Relaxed structures: Nb2Te

In Nb2Te, one Te atom in 12 (site 2 of 2) was replaced by S or I. All runs used one cell of 36 atoms, in which the atoms and the lattice relaxed.

Nb2Te (C2/m), relaxed in HSEsol:
{"group": "C2/m", "cell": {"a": 14.491, "b": 3.501, "c": 9.462, "beta": 91.94}, "sites": [["Nb", "4i", 0.0871, 0, 0.415], ["Nb", "4i", 0.0886, 0.5, 0.6398], ["Nb", "4i", 0.2174, 0, 0.1319], ["Nb", "4i", 0.2427, 0.5, 0.3782], ["Te", "4i", 0.0729, 0.5, 0.1876], ["Te", "4i", 0.1353, 0, 0.8627]]}

Nb2Te (C2/m), relaxed in HSE06:
{"group": "C2/m", "cell": {"a": 14.619, "b": 3.528, "c": 9.527, "beta": 91.87}, "sites": [["Nb", "4i", 0.087, 0, 0.4165], ["Nb", "4i", 0.089, 0.5, 0.6401], ["Nb", "4i", 0.2176, 0, 0.1329], ["Nb", "4i", 0.2428, 0.5, 0.3781], ["Te", "4i", 0.0735, 0.5, 0.1892], ["Te", "4i", 0.1357, 0, 0.8632]]}

S substituting for Te (site 2 of 2) in Nb2Te (C2/m), 1 in 12, relaxed in r2SCAN:
36
Lattice="-7.3048 -5.3181 -0.0128 7.3048 -5.3181 0.0128 -0.2999 0 9.5815" pbc="T T T"
Te -2.013 -7.091 1.322
Nb 3.148 -7.091 1.284
Nb -4.152 -5.309 1.283
Te 5.303 -5.332 1.291
Nb 3.153 -3.554 1.296
Te -2.001 -3.531 1.278
Te 1.022 -8.866 1.822
Te 1.022 -5.316 1.822
Te 1.032 -1.773 1.829
Nb -1.406 -8.879 3.474
Nb -1.406 -5.302 3.474
Nb -1.4 -1.773 3.47
Nb -3.86 -7.091 3.646
Nb 3.453 -5.318 3.643
Nb -3.852 -3.545 3.631
Nb 1.15 -7.091 3.991
Nb -6.148 -5.318 3.986
Nb 1.157 -3.545 3.999
Nb -1.444 -7.091 5.612
Nb 5.879 -5.368 5.665
Nb -1.426 -3.495 5.652
Nb 3.545 -7.091 5.941
Nb -3.731 -5.316 5.955
Nb 3.574 -3.547 5.968
Nb 1.106 -8.872 6.132
Nb 1.106 -5.309 6.132
Nb 1.052 -1.773 6.151
S -1.597 -1.773 7.48
Te -1.305 -8.88 7.79
Te -1.305 -5.302 7.79
Nb -3.398 -3.487 8.247
Nb -3.424 -7.091 8.307
Te 1.711 -7.091 8.283
Nb 3.907 -5.377 8.26
Te -5.579 -5.322 8.274
Te 1.726 -3.541 8.287

S substituting for Te (site 2 of 2) in Nb2Te (C2/m), 1 in 12, relaxed in PBEsol:
36
Lattice="-7.1972 -5.2445 -0.0215 7.1972 -5.2445 0.0215 -0.284 0 9.5041" pbc="T T T"
Nb -4.079 -5.233 1.248
Te -1.951 -6.993 1.304
Nb 3.113 -6.993 1.258
Te 5.263 -5.259 1.282
Te -1.935 -3.482 1.261
Nb 3.118 -3.508 1.269
Te 0.995 -8.742 1.768
Te 0.995 -5.243 1.768
Te 1.009 -1.748 1.78
Nb -1.366 -1.748 3.444
Nb -1.373 -8.756 3.451
Nb -1.373 -5.23 3.451
Nb -3.796 -6.993 3.616
Nb 3.412 -5.245 3.62
Nb -3.785 -3.496 3.599
Nb 1.14 -6.993 3.931
Nb -6.052 -5.243 3.918
Nb 1.145 -3.498 3.939
Nb -1.417 -6.993 5.596
Nb -1.404 -3.457 5.632
Nb 5.794 -5.284 5.654
Nb 3.498 -6.993 5.895
Nb -3.675 -5.245 5.901
Nb 3.522 -3.496 5.923
Nb 1.089 -8.75 6.075
Nb 1.089 -5.235 6.075
Nb 1.02 -1.748 6.102
S -1.561 -1.748 7.438
Te -1.259 -8.755 7.768
Te -1.259 -5.231 7.768
Te 1.668 -6.993 8.223
Nb 3.854 -5.301 8.223
Te -5.518 -5.249 8.207
Te 1.679 -3.492 8.228
Nb -3.343 -3.44 8.202
Nb -3.372 -6.993 8.255

S substituting for Te (site 2 of 2) in Nb2Te (C2/m), 1 in 12, relaxed in HSEsol:
36
Lattice="-7.1934 -5.2347 -0.0169 7.1934 -5.2347 0.0169 -0.2898 0 9.4518" pbc="T T T"
Nb 3.108 -6.98 1.248
Nb -4.08 -5.228 1.238
Te -1.955 -6.98 1.298
Te 5.249 -5.249 1.275
Te -1.944 -3.476 1.258
Nb 3.114 -3.497 1.255
Te 1.009 -8.727 1.782
Te 1.009 -5.232 1.782
Te 1.018 -1.745 1.793
Nb -1.368 -8.738 3.411
Nb -1.368 -5.221 3.411
Nb -1.363 -1.745 3.41
Nb -3.794 -6.98 3.582
Nb 3.408 -5.235 3.585
Nb -3.786 -3.489 3.568
Nb 1.141 -6.98 3.925
Nb -6.047 -5.234 3.916
Nb 1.146 -3.49 3.933
Nb -1.428 -6.98 5.549
Nb 5.786 -5.276 5.606
Nb -1.407 -3.449 5.589
Nb 3.494 -6.98 5.876
Nb -3.678 -5.233 5.885
Nb 3.515 -3.491 5.901
Nb 1.079 -8.731 6.06
Nb 1.079 -5.228 6.06
Nb 1.007 -1.745 6.085
S -1.558 -1.745 7.383
Te -1.277 -8.735 7.702
Te -1.277 -5.224 7.702
Nb -3.379 -6.98 8.218
Te 1.671 -6.98 8.176
Nb 3.848 -5.289 8.173
Te -5.516 -5.238 8.162
Te 1.678 -3.486 8.179
Nb -3.345 -3.436 8.156

S substituting for Te (site 2 of 2) in Nb2Te (C2/m), 1 in 12, relaxed in HSE06:
36
Lattice="-7.2583 -5.2756 -0.0088 7.2583 -5.2756 0.0088 -0.3032 0 9.514" pbc="T T T"
Te -1.99 -7.034 1.309
Nb 3.128 -7.034 1.269
Nb -4.123 -5.265 1.267
Te 5.281 -5.291 1.277
Te -1.977 -3.501 1.268
Nb 3.135 -3.528 1.276
Te 1.014 -8.795 1.802
Te 1.014 -5.273 1.802
Te 1.026 -1.759 1.811
Nb -1.387 -8.806 3.438
Nb -1.387 -5.262 3.438
Nb -1.38 -1.759 3.438
Nb -3.832 -7.034 3.607
Nb 3.434 -5.276 3.604
Nb -3.825 -3.516 3.595
Nb 1.142 -7.034 3.959
Nb -6.11 -5.276 3.957
Nb 1.148 -3.517 3.966
Nb -1.444 -7.034 5.577
Nb 5.839 -5.319 5.626
Nb -1.42 -3.473 5.617
Nb 3.518 -7.034 5.909
Nb -3.718 -5.273 5.929
Nb 3.54 -3.519 5.938
Nb 1.084 -8.8 6.098
Nb 1.084 -5.268 6.098
Nb 1.025 -1.759 6.121
S -1.584 -1.759 7.423
Te -1.299 -8.804 7.744
Te -1.299 -5.264 7.744
Te 1.687 -7.034 8.229
Te -5.561 -5.278 8.222
Nb 3.879 -5.333 8.204
Nb -3.38 -3.459 8.195
Te 1.698 -3.515 8.231
Nb -3.414 -7.034 8.26

I substituting for Te (site 2 of 2) in Nb2Te (C2/m), 1 in 12, relaxed in r2SCAN:
36
Lattice="-7.379 -5.3463 0.0483 7.379 -5.3463 -0.0483 -0.3838 0 9.5653" pbc="T T T"
Te -2.108 -7.128 1.324
Nb 3.109 -7.128 1.313
Te 5.267 -5.344 1.273
Te -2.113 -3.566 1.321
Nb 3.119 -3.566 1.306
Nb -4.26 -5.345 1.355
Te 0.972 -8.911 1.789
Te 0.972 -5.346 1.789
Te 0.976 -1.782 1.793
Nb -1.454 -8.915 3.467
Nb -1.454 -5.342 3.467
Nb -1.469 -1.782 3.472
Nb 3.417 -5.348 3.605
Nb -3.959 -7.128 3.654
Nb -3.962 -3.563 3.653
Nb 1.107 -7.128 3.974
Nb -6.271 -5.346 4.016
Nb 1.108 -3.565 3.968
Nb -1.491 -7.128 5.587
Nb 5.87 -5.37 5.554
Nb -1.509 -3.541 5.602
Nb 3.57 -7.128 5.915
Nb 3.578 -3.561 5.902
Nb -3.801 -5.349 5.951
Nb 1.077 -8.911 6.098
Nb 1.077 -5.346 6.098
Nb 1.097 -1.782 6.073
Te -1.359 -8.908 7.768
Te -1.359 -5.349 7.768
I -1.312 -1.782 7.845
Te 1.718 -7.128 8.244
Nb 3.865 -5.334 8.2
Nb -3.514 -3.576 8.249
Te 1.73 -3.565 8.239
Nb -3.495 -7.128 8.256
Te -5.649 -5.345 8.288

I substituting for Te (site 2 of 2) in Nb2Te (C2/m), 1 in 12, relaxed in PBEsol:
36
Lattice="-7.2662 -5.2653 0.024 7.2662 -5.2653 -0.024 -0.3469 0 9.4855" pbc="T T T"
Te -2.025 -7.02 1.308
Nb 3.09 -7.02 1.266
Nb -4.168 -5.264 1.286
Te 5.238 -5.264 1.284
Te -2.029 -3.512 1.308
Nb 3.098 -3.512 1.262
Te 0.961 -8.776 1.734
Te 0.961 -5.265 1.734
Te 0.965 -1.755 1.738
Nb -1.408 -8.778 3.443
Nb -1.408 -5.263 3.443
Nb -1.42 -1.755 3.449
Nb -3.878 -7.02 3.616
Nb 3.386 -5.266 3.592
Nb -3.88 -3.509 3.616
Nb 1.113 -7.02 3.911
Nb -6.156 -5.265 3.929
Nb 1.11 -3.511 3.905
Nb -1.462 -7.02 5.571
Nb 5.795 -5.29 5.565
Nb -1.471 -3.485 5.589
Nb 3.522 -7.02 5.87
Nb -3.731 -5.265 5.885
Nb 3.535 -3.51 5.861
Nb 1.064 -8.775 6.039
Nb 1.064 -5.265 6.039
Nb 1.085 -1.755 6.016
Te -1.311 -8.773 7.745
Te -1.311 -5.268 7.745
I -1.277 -1.755 7.802
Nb -3.436 -7.02 8.221
Te 1.669 -7.02 8.18
Te -5.578 -5.264 8.197
Nb 3.812 -5.262 8.195
Nb -3.454 -3.513 8.219
Te 1.688 -3.512 8.173

I substituting for Te (site 2 of 2) in Nb2Te (C2/m), 1 in 12, relaxed in HSEsol:
36
Lattice="-7.2702 -5.2611 0.0576 7.2702 -5.2611 -0.0576 -0.3911 0 9.4305" pbc="T T T"
Te 5.199 -5.26 1.245
Te -2.066 -7.015 1.306
Nb 3.055 -7.015 1.274
Nb -4.205 -5.26 1.326
Te -2.071 -3.508 1.303
Nb 3.065 -3.509 1.268
Te 0.939 -8.769 1.741
Te 0.939 -5.26 1.741
Te 0.945 -1.754 1.747
Nb -1.425 -8.771 3.404
Nb -1.425 -5.258 3.404
Nb -1.441 -1.754 3.412
Nb 3.361 -5.263 3.537
Nb -3.908 -7.015 3.597
Nb -3.909 -3.506 3.595
Nb 1.087 -7.015 3.899
Nb 1.086 -3.508 3.894
Nb -6.184 -5.26 3.952
Nb -1.479 -7.015 5.526
Nb 5.776 -5.29 5.49
Nb -1.494 -3.479 5.548
Nb 3.512 -7.015 5.84
Nb 3.519 -3.505 5.827
Nb -3.751 -5.264 5.884
Nb 1.041 -8.769 6.024
Nb 1.041 -5.261 6.024
Nb 1.05 -1.754 6.001
Te -1.334 -8.765 7.681
Te -1.334 -5.264 7.681
I -1.293 -1.754 7.747
Te 1.669 -7.015 8.127
Nb 3.807 -5.255 8.094
Te 1.684 -3.51 8.122
Nb -3.449 -7.015 8.159
Te -5.586 -5.259 8.179
Nb -3.464 -3.513 8.151

I substituting for Te (site 2 of 2) in Nb2Te (C2/m), 1 in 12, relaxed in HSE06:
36
Lattice="-7.3397 -5.3037 0.0673 7.3397 -5.3037 -0.0673 -0.4068 0 9.4948" pbc="T T T"
Te 5.234 -5.303 1.24
Te -2.101 -7.072 1.311
Nb 3.078 -7.072 1.306
Te -2.105 -3.537 1.308
Nb 3.088 -3.538 1.302
Nb -4.251 -5.301 1.37
Te 0.945 -8.84 1.766
Te 0.945 -5.303 1.766
Te 0.952 -1.768 1.773
Nb -1.445 -8.843 3.43
Nb -1.445 -5.3 3.43
Nb -1.462 -1.768 3.438
Nb -3.948 -7.072 3.622
Nb 3.389 -5.305 3.554
Nb -3.95 -3.534 3.621
Nb 1.084 -7.072 3.938
Nb 1.087 -3.537 3.932
Nb -6.253 -5.302 4
Nb 5.829 -5.332 5.504
Nb -1.492 -7.072 5.551
Nb -1.51 -3.507 5.572
Nb 3.536 -7.072 5.877
Nb -3.797 -5.308 5.931
Nb 3.543 -3.532 5.864
Nb 1.057 -1.768 6.04
Nb 1.046 -8.84 6.064
Nb 1.046 -5.303 6.064
Te -1.357 -8.836 7.719
Te -1.357 -5.307 7.719
I -1.309 -1.768 7.793
Nb 3.837 -5.297 8.113
Nb -3.489 -7.072 8.19
Te 1.688 -7.072 8.185
Te -5.638 -5.3 8.249
Nb -3.503 -3.542 8.18
Te 1.702 -3.539 8.182
